Crystal record: CdSn2Se2Te (Fmmm)

CdSn2Se2Te was built from PbSn2Se2Te (Cmc21) by replacing Pb by Cd.

Method
Structure relaxed by PBEsol in the program VASP. Also run on that structure: r2SCAN (VASP). Relaxed separately: the machine-learned potential PET-OMat-S.

Computing times, on virtual CPUs of a shared Intel Xeon server
Method | k-points | One run
PBEsol (VASP) | 6×6×5 | 2.4 min on 4 CPUs
r2SCAN (VASP) | 6×6×5 | 2.7 min on 8 CPUs
HSE06 (VASP) | 3×3×3 | 18 min on 16 CPUs
PET-OMat-S | n/a | under 1 s on 1 CPU
One run is the wall time to compute the 12-atom cell from scratch, at fixed geometry with those k-points, plus any analysis of its bands, orbitals and charges, which differs between methods.

A machine-learned potential finds that this structure, once disturbed, distorts and gains at least 10 meV per atom. The relaxed crystal lies within 0.1 Å of the higher symmetry I4/mmm. In a test of crystals so near a higher symmetry, about one in twenty had stopped over 1 meV per atom short of its minimum. The density of states is a broadened average over interpolated bands, and can be 20% or more from the value at the Fermi level itself.

Properties
Method | Formation energy (eV/atom) | Volume per atom (Å³) | Bulk modulus (GPa) | Density of states within 0.4 eV of E_F (states/eV per atom)
PBEsol | −0.378 | 26.58 | n/a | 0.23
PET-OMat-S | −0.388 | 28.26 | 44 | n/a
r2SCAN | n/a | n/a | n/a | 0.19

It has no band gap in PBEsol.

Stability
At 0 K, PET-OMat-S finds it unstable, with imaginary vibration at the zone centre (down to 46i cm⁻¹).

Structure
The crystal is orthorhombic (Fmmm). Its 12-atom cell in fractional coordinates:
a, b, c = 9.543, 9.543, 5.922 Å; α, β, γ = 90°, 90°, 36.25°
Se 0.4166 0.9166 0.002
Se 0.5834 0.0834 0.502
Se 0.0834 0.5834 0.002
Se 0.9166 0.4166 0.502
Sn 0.421 0.921 0.502
Sn 0.579 0.079 0.002
Sn 0.079 0.579 0.502
Sn 0.921 0.421 0.002
Te 0.25 0.75 0.502
Te 0.75 0.25 0.002
Cd 0.25 0.75 0.002
Cd 0.75 0.25 0.502